Relaxed structures: B5PAs3Sb

In B5PAs3Sb, every B atom was replaced by Al, Ga or In. Each began in the structure of B5PAs3Sb, and the atoms and the lattice relaxed within its symmetry.

B5PAs3Sb (R3m), relaxed in vdW-DF3-opt2 (Quantum ESPRESSO):
{"group": "R3m", "cell": {"a": 3.43, "c": 42.047}, "sites": [["As", "3a", 0, 0, 0.0022], ["As", "3a", 0, 0, 0.603], ["As", "3a", 0, 0, 0.7963], ["B", "3a", 0, 0, 0.052], ["B", "3a", 0, 0, 0.2534], ["B", "3a", 0, 0, 0.4464], ["B", "3a", 0, 0, 0.6525], ["B", "3a", 0, 0, 0.8452], ["P", "3a", 0, 0, 0.3999], ["Sb", "3a", 0, 0, 0.1992]]}

B5PAs3Sb (R3m), relaxed in r2SCAN+D3(BJ)-ATM (our DFT code):
{"group": "R3m", "cell": {"a": 3.408, "c": 41.787}, "sites": [["As", "3a", 0, 0, 0.2036], ["As", "3a", 0, 0, 0.397], ["As", "3a", 0, 0, 0.9979], ["B", "3a", 0, 0, 0.1549], ["B", "3a", 0, 0, 0.3475], ["B", "3a", 0, 0, 0.5535], ["B", "3a", 0, 0, 0.7465], ["B", "3a", 0, 0, 0.9482], ["P", "3a", 0, 0, 0.6001], ["Sb", "3a", 0, 0, 0.8008]]}

Al5PAs3Sb (R3m), relaxed in vdW-DF3-opt2 (Quantum ESPRESSO):
{"group": "R3m", "cell": {"a": 4.069, "c": 49.939}, "sites": [["Al", "3a", 0, 0, 0.0515], ["Al", "3a", 0, 0, 0.2534], ["Al", "3a", 0, 0, 0.4467], ["Al", "3a", 0, 0, 0.6525], ["Al", "3a", 0, 0, 0.8456], ["As", "3a", 0, 0, 0.002], ["As", "3a", 0, 0, 0.6029], ["As", "3a", 0, 0, 0.7962], ["P", "3a", 0, 0, 0.399], ["Sb", "3a", 0, 0, 0.2002]]}

Al5PAs3Sb (R3m), relaxed in r2SCAN+D3(BJ)-ATM (our DFT code):
{"group": "R3m", "cell": {"a": 4.039, "c": 49.601}, "sites": [["Al", "3a", 0, 0, 0.1545], ["Al", "3a", 0, 0, 0.3475], ["Al", "3a", 0, 0, 0.5532], ["Al", "3a", 0, 0, 0.7464], ["Al", "3a", 0, 0, 0.9487], ["As", "3a", 0, 0, 0.2038], ["As", "3a", 0, 0, 0.397], ["As", "3a", 0, 0, 0.9981], ["P", "3a", 0, 0, 0.601], ["Sb", "3a", 0, 0, 0.7997]]}

Ga5PAs3Sb (R3m), relaxed in vdW-DF3-opt2 (Quantum ESPRESSO):
{"group": "R3m", "cell": {"a": 4.069, "c": 49.841}, "sites": [["As", "3a", 0, 0, 0.2036], ["As", "3a", 0, 0, 0.3971], ["As", "3a", 0, 0, 0.998], ["Ga", "3a", 0, 0, 0.1544], ["Ga", "3a", 0, 0, 0.3474], ["Ga", "3a", 0, 0, 0.5533], ["Ga", "3a", 0, 0, 0.7467], ["Ga", "3a", 0, 0, 0.9483], ["P", "3a", 0, 0, 0.6009], ["Sb", "3a", 0, 0, 0.8001]]}

Ga5PAs3Sb (R3m), relaxed in r2SCAN+D3(BJ)-ATM (our DFT code):
{"group": "R3m", "cell": {"a": 4.028, "c": 49.389}, "sites": [["As", "3a", 0, 0, 0.0018], ["As", "3a", 0, 0, 0.6028], ["As", "3a", 0, 0, 0.7966], ["Ga", "3a", 0, 0, 0.0514], ["Ga", "3a", 0, 0, 0.2532], ["Ga", "3a", 0, 0, 0.447], ["Ga", "3a", 0, 0, 0.6523], ["Ga", "3a", 0, 0, 0.8458], ["P", "3a", 0, 0, 0.3992], ["Sb", "3a", 0, 0, 0.1999]]}

In5PAs3Sb (R3m), relaxed in vdW-DF3-opt2 (Quantum ESPRESSO):
{"group": "R3m", "cell": {"a": 4.372, "c": 53.644}, "sites": [["As", "3a", 0, 0, 0.0018], ["As", "3a", 0, 0, 0.6027], ["As", "3a", 0, 0, 0.7965], ["In", "3a", 0, 0, 0.0515], ["In", "3a", 0, 0, 0.2532], ["In", "3a", 0, 0, 0.4469], ["In", "3a", 0, 0, 0.6524], ["In", "3a", 0, 0, 0.8458], ["P", "3a", 0, 0, 0.3989], ["Sb", "3a", 0, 0, 0.2002]]}

In5PAs3Sb (R3m), relaxed in r2SCAN+D3(BJ)-ATM (our DFT code):
{"group": "R3m", "cell": {"a": 4.336, "c": 53.216}, "sites": [["As", "3a", 0, 0, 0.2035], ["As", "3a", 0, 0, 0.3973], ["As", "3a", 0, 0, 0.9982], ["In", "3a", 0, 0, 0.1542], ["In", "3a", 0, 0, 0.3477], ["In", "3a", 0, 0, 0.553], ["In", "3a", 0, 0, 0.7468], ["In", "3a", 0, 0, 0.9486], ["P", "3a", 0, 0, 0.601], ["Sb", "3a", 0, 0, 0.7997]]}
